Relaxed structures from a DFT study of Br on Si's site in Si (Fd-3m)

They can include metastable forms, forms that only their symmetry keeps from distorting, and reference structures, such as a clean host or a free molecule. Many lattices were held, and may come from another functional.

A supercell with the defect (1 Br and 63 Si atoms, charge +1), relaxed in r2SCAN:
64
Lattice="0 0 10.8796 0 -10.8796 0 10.8796 0 0" pbc="T T T"
Br 0.68 -10.199 0.679
Si 6.119 -10.199 0.679
Si 3.43 -7.449 0.706
Si 8.809 -7.449 0.652
Si 0.679 -4.76 0.679
Si 6.119 -4.76 0.679
Si 3.43 -2.07 0.652
Si 8.809 -2.07 0.706
Si 4.772 -8.838 2.041
Si 2.041 -6.107 2.041
Si 7.47 -6.11 2.044
Si 4.768 -3.409 2.044
Si 10.198 -3.412 2.04
Si 7.467 -0.681 2.04
Si 9.996 -8.636 2.243
Si 2.244 -0.884 2.243
Si 3.43 -10.172 3.43
Si 8.809 -10.226 3.429
Si 6.122 -7.477 3.402
Si 0.706 -7.449 3.429
Si 3.402 -4.757 3.402
Si 8.836 -4.762 3.402
Si 0.653 -2.07 3.429
Si 6.117 -2.042 3.402
Si 2.041 -8.838 4.772
Si 7.47 -8.835 4.768
Si 4.76 -6.119 4.759
Si 10.194 -6.11 4.768
Si 2.044 -3.409 4.768
Si 7.479 -3.4 4.759
Si 4.769 -0.685 4.768
Si 10.198 -0.681 4.771
Si 0.679 -10.199 6.119
Si 6.119 -10.199 6.119
Si 3.402 -7.477 6.121
Si 8.836 -7.477 6.116
Si 0.679 -4.76 6.119
Si 6.119 -4.76 6.119
Si 3.402 -2.042 6.116
Si 8.836 -2.042 6.121
Si 4.769 -8.835 7.47
Si 10.198 -8.838 7.466
Si 2.044 -6.11 7.47
Si 7.479 -6.119 7.479
Si 4.759 -3.4 7.479
Si 10.194 -3.409 7.469
Si 2.041 -0.681 7.466
Si 7.47 -0.685 7.469
Si 3.43 -10.226 8.808
Si 8.809 -10.173 8.808
Si 6.117 -7.477 8.836
Si 0.653 -7.449 8.808
Si 3.402 -4.762 8.836
Si 8.836 -4.757 8.836
Si 0.706 -2.07 8.808
Si 6.122 -2.042 8.836
Si 2.243 -8.636 9.995
Si 9.995 -0.884 9.994
Si 7.467 -8.838 10.197
Si 4.768 -6.11 10.194
Si 10.198 -6.107 10.197
Si 2.041 -3.412 10.197
Si 7.47 -3.409 10.194
Si 4.772 -0.681 10.197

A supercell with the defect (1 Br and 215 Si atoms, charge +1), relaxed in r2SCAN:
216
Lattice="0 0 16.3194 0 -16.3194 0 16.3194 0 0" pbc="T T T"
Br 0.641 -15.6 0.72
Si 6.131 -15.639 0.68
Si 11.547 -15.64 0.679
Si 3.438 -12.88 0.706
Si 8.839 -12.917 0.679
Si 14.246 -12.886 0.65
Si 0.681 -10.187 0.68
Si 6.136 -10.186 0.682
Si 11.55 -10.19 0.675
Si 3.403 -7.48 0.679
Si 8.841 -7.481 0.68
Si 14.277 -7.479 0.679
Si 0.68 -4.771 0.68
Si 6.133 -4.773 0.676
Si 11.546 -4.776 0.681
Si 3.432 -2.072 0.657
Si 14.24 -2.078 0.706
Si 8.84 -2.043 0.679
Si 4.776 -14.277 2.042
Si 10.194 -14.277 2.042
Si 7.484 -11.556 2.041
Si 2.042 -11.539 2.04
Si 12.903 -11.543 2.046
Si 4.764 -8.836 2.04
Si 10.196 -8.836 2.043
Si 15.637 -8.834 2.042
Si 2.042 -6.124 2.042
Si 7.486 -6.125 2.043
Si 12.916 -6.124 2.041
Si 4.778 -3.418 2.044
Si 10.196 -3.404 2.04
Si 15.637 -3.416 2.042
Si 7.484 -0.682 2.042
Si 12.899 -0.682 2.04
Si 15.45 -14.089 2.23
Si 2.254 -0.894 2.27
Si 14.246 -15.669 3.433
Si 3.438 -15.613 3.44
Si 8.839 -15.64 3.402
Si 0.71 -12.886 3.433
Si 6.128 -12.915 3.405
Si 11.555 -12.92 3.4
Si 3.407 -10.192 3.405
Si 8.841 -10.198 3.401
Si 14.28 -10.195 3.4
Si 0.681 -7.479 3.402
Si 6.122 -7.48 3.401
Si 11.559 -7.481 3.401
Si 3.401 -4.764 3.399
Si 8.84 -4.762 3.401
Si 14.275 -4.768 3.405
Si 0.654 -2.078 3.44
Si 6.124 -2.041 3.399
Si 11.552 -2.047 3.405
Si 2.042 -14.279 4.781
Si 7.484 -14.278 4.764
Si 12.903 -14.273 4.777
Si 4.762 -11.558 4.761
Si 10.198 -11.557 4.762
Si 15.634 -11.542 4.777
Si 2.041 -8.836 4.763
Si 7.481 -8.839 4.762
Si 12.917 -8.838 4.762
Si 4.762 -6.121 4.761
Si 10.199 -6.121 4.762
Si 15.639 -6.123 4.764
Si 2.045 -3.421 4.78
Si 7.481 -3.402 4.761
Si 12.918 -3.402 4.761
Si 4.781 -0.685 4.78
Si 10.196 -0.681 4.763
Si 15.639 -0.682 4.781
Si 0.681 -15.64 6.133
Si 6.136 -15.638 6.134
Si 11.55 -15.645 6.13
Si 3.407 -12.915 6.128
Si 8.841 -12.918 6.121
Si 14.28 -12.92 6.124
Si 0.686 -10.189 6.13
Si 6.123 -10.199 6.121
Si 11.56 -10.2 6.12
Si 3.403 -7.48 6.122
Si 8.84 -7.48 6.12
Si 14.278 -7.481 6.121
Si 0.679 -4.776 6.133
Si 6.121 -4.761 6.119
Si 11.559 -4.762 6.12
Si 3.401 -2.041 6.122
Si 8.84 -2.042 6.122
Si 14.275 -2.047 6.127
Si 4.764 -14.28 7.484
Si 10.196 -14.277 7.483
Si 15.637 -14.277 7.486
Si 2.041 -11.557 7.484
Si 7.481 -11.558 7.48
Si 12.917 -11.557 7.481
Si 4.762 -8.839 7.48
Si 10.199 -8.839 7.48
Si 15.637 -8.836 7.484
Si 2.042 -6.126 7.487
Si 7.48 -6.12 7.48
Si 12.918 -6.121 7.48
Si 4.762 -3.401 7.48
Si 10.2 -3.402 7.48
Si 15.64 -3.404 7.483
Si 2.043 -0.683 7.484
Si 7.486 -0.682 7.487
Si 12.917 -0.681 7.484
Si 3.403 -15.64 8.839
Si 8.841 -15.639 8.838
Si 14.277 -15.64 8.84
Si 0.681 -12.917 8.84
Si 6.122 -12.918 8.839
Si 11.559 -12.918 8.839
Si 3.403 -10.198 8.84
Si 8.84 -10.199 8.839
Si 14.278 -10.198 8.839
Si 0.68 -7.481 8.838
Si 6.121 -7.48 8.839
Si 11.559 -7.48 8.839
Si 3.403 -4.762 8.839
Si 8.84 -4.761 8.839
Si 14.278 -4.762 8.839
Si 0.681 -2.043 8.839
Si 6.122 -2.043 8.839
Si 11.558 -2.043 8.84
Si 2.042 -14.278 10.195
Si 7.486 -14.276 10.194
Si 12.916 -14.278 10.196
Si 4.762 -11.558 10.198
Si 10.199 -11.558 10.199
Si 15.639 -11.556 10.196
Si 2.042 -8.833 10.194
Si 7.48 -8.839 10.2
Si 12.918 -8.839 10.199
Si 4.762 -6.12 10.199
Si 10.199 -6.12 10.2
Si 15.636 -6.126 10.194
Si 2.04 -3.403 10.197
Si 7.48 -3.402 10.199
Si 12.918 -3.402 10.198
Si 4.763 -0.68 10.197
Si 10.193 -0.682 10.194
Si 15.638 -0.682 10.195
Si 0.68 -15.639 11.549
Si 6.133 -15.643 11.547
Si 11.546 -15.638 11.544
Si 0.679 -10.186 11.544
Si 0.684 -4.773 11.547
Si 3.401 -12.92 11.555
Si 8.84 -12.918 11.557
Si 14.275 -12.915 11.551
Si 6.121 -10.2 11.559
Si 11.559 -10.199 11.557
Si 3.403 -7.48 11.558
Si 8.84 -7.48 11.558
Si 14.278 -7.48 11.557
Si 6.122 -4.762 11.557
Si 11.56 -4.761 11.559
Si 3.405 -2.045 11.554
Si 8.84 -2.043 11.558
Si 14.28 -2.041 11.555
Si 4.778 -14.275 12.902
Si 10.196 -14.28 12.915
Si 15.637 -14.277 12.903
Si 7.481 -11.558 12.918
Si 12.918 -11.558 12.918
Si 2.045 -11.54 12.898
Si 4.762 -8.839 12.918
Si 10.2 -8.84 12.917
Si 15.64 -8.836 12.915
Si 2.04 -6.123 12.917
Si 7.48 -6.12 12.918
Si 12.918 -6.121 12.918
Si 4.761 -3.401 12.918
Si 10.199 -3.401 12.918
Si 15.635 -3.418 12.902
Si 2.04 -0.68 12.904
Si 7.483 -0.68 12.917
Si 12.9 -0.685 12.898
Si 3.432 -15.663 14.248
Si 14.24 -15.613 14.241
Si 0.654 -12.88 14.241
Si 0.704 -2.072 14.248
Si 8.84 -15.64 14.277
Si 6.124 -12.92 14.279
Si 11.552 -12.915 14.273
Si 3.401 -10.198 14.279
Si 8.84 -10.198 14.277
Si 14.275 -10.192 14.273
Si 0.681 -7.48 14.277
Si 6.122 -7.48 14.277
Si 11.558 -7.48 14.277
Si 3.405 -4.766 14.274
Si 8.84 -4.762 14.277
Si 14.28 -4.764 14.279
Si 6.126 -2.045 14.275
Si 11.558 -2.041 14.279
Si 2.254 -14.05 15.426
Si 15.41 -0.894 15.425
Si 7.484 -14.278 15.638
Si 12.899 -14.279 15.637
Si 10.196 -11.557 15.638
Si 4.781 -11.54 15.634
Si 15.639 -11.539 15.637
Si 2.043 -8.835 15.637
Si 7.486 -8.833 15.637
Si 12.917 -8.836 15.638
Si 4.763 -6.123 15.639
Si 10.193 -6.126 15.637
Si 15.638 -6.124 15.638
Si 2.04 -3.415 15.64
Si 7.483 -3.403 15.639
Si 12.9 -3.421 15.634
Si 4.775 -0.679 15.64
Si 10.195 -0.683 15.637

A supercell with the defect (1 Br and 63 Si atoms, charge +1), relaxed in HSE06 with r2SCAN's correction to the forces for the k-mesh:
64
Lattice="0 0 10.8634 0 -10.8634 0 10.8634 0 0" pbc="T T T"
Si 8.797 -7.439 0.649
Si 3.426 -2.068 0.649
Br 0.68 -10.185 0.678
Si 6.112 -10.185 0.678
Si 3.426 -7.439 0.707
Si 0.68 -4.754 0.678
Si 6.112 -4.754 0.678
Si 8.797 -2.068 0.707
Si 4.765 -8.824 2.04
Si 2.037 -6.096 2.04
Si 7.459 -6.101 2.043
Si 4.76 -3.402 2.043
Si 10.182 -3.407 2.04
Si 7.454 -0.68 2.04
Si 9.984 -8.626 2.237
Si 2.235 -0.877 2.237
Si 3.426 -10.157 3.424
Si 8.797 -10.214 3.424
Si 6.115 -7.467 3.397
Si 0.709 -7.439 3.424
Si 3.399 -4.751 3.397
Si 8.825 -4.757 3.397
Si 0.651 -2.068 3.424
Si 6.108 -2.041 3.397
Si 2.037 -8.824 4.767
Si 7.459 -8.821 4.762
Si 4.752 -6.109 4.754
Si 10.178 -6.101 4.762
Si 2.041 -3.402 4.762
Si 7.467 -3.394 4.754
Si 4.76 -0.683 4.762
Si 10.182 -0.68 4.767
Si 0.68 -10.185 6.11
Si 6.112 -10.185 6.11
Si 3.399 -7.467 6.113
Si 8.825 -7.467 6.106
Si 0.68 -4.754 6.11
Si 6.112 -4.754 6.11
Si 3.399 -2.041 6.106
Si 8.825 -2.041 6.113
Si 4.76 -8.821 7.461
Si 10.182 -8.824 7.456
Si 2.041 -6.101 7.461
Si 7.467 -6.109 7.469
Si 4.752 -3.394 7.469
Si 10.178 -3.402 7.461
Si 2.037 -0.68 7.456
Si 7.459 -0.683 7.461
Si 3.426 -10.214 8.795
Si 8.797 -10.157 8.795
Si 6.108 -7.467 8.823
Si 0.651 -7.439 8.795
Si 3.399 -4.757 8.823
Si 8.825 -4.751 8.823
Si 0.709 -2.068 8.795
Si 6.115 -2.041 8.823
Si 2.235 -8.626 9.986
Si 9.984 -0.877 9.986
Si 7.454 -8.824 10.184
Si 4.76 -6.101 10.181
Si 10.182 -6.096 10.184
Si 2.037 -3.407 10.184
Si 7.459 -3.402 10.181
Si 4.765 -0.68 10.184

A supercell with the defect (1 Br and 63 Si atoms, charge +1), relaxed in PBEsol with r2SCAN's correction to the forces for the k-mesh:
64
Lattice="0 0 10.8716 0 -10.8716 0 10.8716 0 0" pbc="T T T"
Si 8.803 -7.444 0.647
Si 3.429 -2.07 0.647
Br 0.68 -10.193 0.679
Si 6.116 -10.193 0.679
Si 3.429 -7.444 0.71
Si 0.68 -4.757 0.679
Si 6.116 -4.757 0.679
Si 8.803 -2.07 0.71
Si 4.771 -8.83 2.042
Si 2.04 -6.099 2.042
Si 7.466 -6.107 2.045
Si 4.763 -3.404 2.045
Si 10.189 -3.412 2.042
Si 7.458 -0.681 2.042
Si 9.991 -8.632 2.24
Si 2.238 -0.879 2.24
Si 3.429 -10.161 3.427
Si 8.803 -10.225 3.427
Si 6.12 -7.472 3.4
Si 0.712 -7.444 3.427
Si 3.402 -4.753 3.4
Si 8.831 -4.761 3.4
Si 0.648 -2.07 3.427
Si 6.112 -2.043 3.4
Si 2.04 -8.83 4.772
Si 7.466 -8.827 4.765
Si 4.756 -6.114 4.757
Si 10.186 -6.107 4.765
Si 2.043 -3.404 4.765
Si 7.473 -3.397 4.757
Si 4.763 -0.684 4.765
Si 10.189 -0.681 4.772
Si 0.68 -10.193 6.114
Si 6.116 -10.193 6.114
Si 3.402 -7.472 6.118
Si 8.831 -7.472 6.11
Si 0.68 -4.757 6.114
Si 6.116 -4.757 6.114
Si 3.402 -2.043 6.11
Si 8.831 -2.043 6.118
Si 4.763 -8.827 7.468
Si 10.189 -8.83 7.46
Si 2.043 -6.107 7.468
Si 7.473 -6.114 7.475
Si 4.756 -3.397 7.475
Si 10.186 -3.404 7.468
Si 2.04 -0.681 7.46
Si 7.466 -0.684 7.468
Si 3.429 -10.225 8.802
Si 8.803 -10.161 8.802
Si 6.112 -7.472 8.829
Si 0.648 -7.444 8.802
Si 3.402 -4.761 8.829
Si 8.831 -4.753 8.829
Si 0.712 -2.07 8.802
Si 6.12 -2.043 8.829
Si 2.238 -8.632 9.993
Si 9.991 -0.879 9.993
Si 7.458 -8.83 10.19
Si 4.763 -6.107 10.188
Si 10.189 -6.099 10.19
Si 2.04 -3.412 10.19
Si 7.466 -3.404 10.188
Si 4.771 -0.681 10.19
